Relaxed structures: Ti2Ir2Co2ZnGa

In Ti2Ir2Co2ZnGa, one Ti atom in 8 (site 2 of 2) was replaced by Mn, Mo or W. All runs used one cell of 32 atoms, in which the atoms and the lattice relaxed.

Mn substituting for Ti (site 2 of 2) in Ti2Ir2Co2ZnGa (P-4m2), 1 in 8, spin-polarized, relaxed in r2SCAN:
{"group": "I-4m2", "cell": {"a": 8.45, "c": 11.93}, "sites": [["Co", "8i", 0, 0.2507, 0.3752], ["Co", "8i", 0, 0.2514, 0.8747], ["Ga", "8h", 0.2494, 0.2506, 0.75], ["Ir", "8i", 0, 0.2508, 0.1265], ["Ir", "8i", 0, 0.2519, 0.6272], ["Mn", "2d", 0, 0.5, 0.75], ["Ti", "2c", 0, 0.5, 0.25], ["Ti", "4e", 0, 0, 0.251], ["Ti", "8g", 0.249, 0.249, 0.5], ["Zn", "2a", 0, 0, 0], ["Zn", "2b", 0, 0, 0.5], ["Zn", "4f", 0, 0.5, 0.5006]]}

Mn substituting for Ti (site 2 of 2) in Ti2Ir2Co2ZnGa (P-4m2), 1 in 8, spin-polarized, relaxed in PBEsol:
{"group": "I-4m2", "cell": {"a": 8.377, "c": 11.842}, "sites": [["Co", "8i", 0, 0.2506, 0.3748], ["Co", "8i", 0, 0.2518, 0.8741], ["Ga", "8h", 0.2494, 0.2506, 0.75], ["Ir", "8i", 0, 0.2506, 0.1261], ["Ir", "8i", 0, 0.2527, 0.6271], ["Mn", "2d", 0, 0.5, 0.75], ["Ti", "2c", 0, 0.5, 0.25], ["Ti", "4e", 0, 0, 0.2507], ["Ti", "8g", 0.2494, 0.2494, 0.5], ["Zn", "2a", 0, 0, 0], ["Zn", "2b", 0, 0, 0.5], ["Zn", "4f", 0, 0.5, 0.5003]]}

Mn substituting for Ti (site 2 of 2) in Ti2Ir2Co2ZnGa (P-4m2), 1 in 8, spin-polarized, relaxed in r2SCAN+rVV10:
{"group": "I-4m2", "cell": {"a": 8.422, "c": 11.891}, "sites": [["Co", "8i", 0, 0.2507, 0.3752], ["Co", "8i", 0, 0.2514, 0.8747], ["Ga", "8h", 0.2494, 0.2506, 0.75], ["Ir", "8i", 0, 0.2508, 0.1264], ["Ir", "8i", 0, 0.2521, 0.6272], ["Mn", "2d", 0, 0.5, 0.75], ["Ti", "2c", 0, 0.5, 0.25], ["Ti", "4e", 0, 0, 0.251], ["Ti", "8g", 0.2491, 0.2491, 0.5], ["Zn", "2a", 0, 0, 0], ["Zn", "2b", 0, 0, 0.5], ["Zn", "4f", 0, 0.5, 0.5006]]}

Mo substituting for Ti (site 2 of 2) in Ti2Ir2Co2ZnGa (P-4m2), 1 in 8, spin-polarized, relaxed in r2SCAN:
{"group": "I-4m2", "cell": {"a": 8.483, "c": 11.98}, "sites": [["Co", "8i", 0, 0.2484, 0.3764], ["Co", "8i", 0, 0.2507, 0.8755], ["Ga", "8h", 0.2482, 0.2518, 0.25], ["Ir", "8i", 0, 0.2504, 0.1265], ["Ir", "8i", 0, 0.2516, 0.6272], ["Mo", "2d", 0, 0.5, 0.75], ["Ti", "2c", 0, 0.5, 0.25], ["Ti", "4e", 0, 0, 0.2499], ["Ti", "8g", 0.2499, 0.2499, 0.5], ["Zn", "2a", 0, 0, 0], ["Zn", "2b", 0, 0, 0.5], ["Zn", "4f", 0, 0.5, 0.0012]]}

Mo substituting for Ti (site 2 of 2) in Ti2Ir2Co2ZnGa (P-4m2), 1 in 8, spin-polarized, relaxed in PBEsol:
{"group": "I-4m2", "cell": {"a": 8.419, "c": 11.872}, "sites": [["Co", "8i", 0, 0.2486, 0.376], ["Co", "8i", 0, 0.2502, 0.8752], ["Ga", "8h", 0.2486, 0.2514, 0.25], ["Ir", "8i", 0, 0.2506, 0.1261], ["Ir", "8i", 0, 0.2508, 0.6264], ["Mo", "2d", 0, 0.5, 0.75], ["Ti", "2c", 0, 0.5, 0.25], ["Ti", "4e", 0, 0, 0.2499], ["Ti", "8g", 0.2499, 0.2499, 0.5], ["Zn", "2a", 0, 0, 0], ["Zn", "2b", 0, 0, 0.5], ["Zn", "4f", 0, 0.5, 0.0007]]}

Mo substituting for Ti (site 2 of 2) in Ti2Ir2Co2ZnGa (P-4m2), 1 in 8, spin-polarized, relaxed in r2SCAN+rVV10:
{"group": "I-4m2", "cell": {"a": 8.456, "c": 11.941}, "sites": [["Co", "8i", 0, 0.2484, 0.3764], ["Co", "8i", 0, 0.2506, 0.8755], ["Ga", "8h", 0.2482, 0.2518, 0.25], ["Ir", "8i", 0, 0.2505, 0.1264], ["Ir", "8i", 0, 0.2515, 0.6271], ["Mo", "2d", 0, 0.5, 0.75], ["Ti", "2c", 0, 0.5, 0.25], ["Ti", "4e", 0, 0, 0.2499], ["Ti", "8g", 0.2499, 0.2499, 0.5], ["Zn", "2a", 0, 0, 0], ["Zn", "2b", 0, 0, 0.5], ["Zn", "4f", 0, 0.5, 0.0011]]}

W substituting for Ti (site 2 of 2) in Ti2Ir2Co2ZnGa (P-4m2), 1 in 8, spin-polarized, relaxed in r2SCAN:
{"group": "I-4m2", "cell": {"a": 8.485, "c": 11.98}, "sites": [["Co", "8i", 0, 0.2484, 0.3765], ["Co", "8i", 0, 0.2516, 0.875], ["Ga", "8h", 0.2476, 0.2524, 0.25], ["Ir", "8i", 0, 0.2501, 0.1263], ["Ir", "8i", 0, 0.252, 0.6275], ["Ti", "2c", 0, 0.5, 0.25], ["Ti", "4e", 0, 0, 0.2498], ["Ti", "8g", 0.25, 0.25, 0.5], ["W", "2d", 0, 0.5, 0.75], ["Zn", "2a", 0, 0, 0], ["Zn", "2b", 0, 0, 0.5], ["Zn", "4f", 0, 0.5, 0.0016]]}

W substituting for Ti (site 2 of 2) in Ti2Ir2Co2ZnGa (P-4m2), 1 in 8, spin-polarized, relaxed in PBEsol:
{"group": "I-4m2", "cell": {"a": 8.426, "c": 11.87}, "sites": [["Co", "8i", 0, 0.2484, 0.3761], ["Co", "8i", 0, 0.2517, 0.8745], ["Ga", "8h", 0.2477, 0.2523, 0.25], ["Ir", "8i", 0, 0.2502, 0.1258], ["Ir", "8i", 0, 0.2511, 0.6266], ["Ti", "2c", 0, 0.5, 0.25], ["Ti", "4e", 0, 0, 0.2499], ["Ti", "8g", 0.2499, 0.2499, 0.5], ["W", "2d", 0, 0.5, 0.75], ["Zn", "2a", 0, 0, 0], ["Zn", "2b", 0, 0, 0.5], ["Zn", "4f", 0, 0.5, 0.0014]]}

W substituting for Ti (site 2 of 2) in Ti2Ir2Co2ZnGa (P-4m2), 1 in 8, spin-polarized, relaxed in r2SCAN+rVV10:
{"group": "I-4m2", "cell": {"a": 8.458, "c": 11.94}, "sites": [["Co", "8i", 0, 0.2484, 0.3765], ["Co", "8i", 0, 0.2515, 0.875], ["Ga", "8h", 0.2476, 0.2524, 0.25], ["Ir", "8i", 0, 0.2501, 0.1262], ["Ir", "8i", 0, 0.2518, 0.6273], ["Ti", "2c", 0, 0.5, 0.25], ["Ti", "4e", 0, 0, 0.2498], ["Ti", "8g", 0.25, 0.25, 0.5], ["W", "2d", 0, 0.5, 0.75], ["Zn", "2a", 0, 0, 0], ["Zn", "2b", 0, 0, 0.5], ["Zn", "4f", 0, 0.5, 0.0016]]}
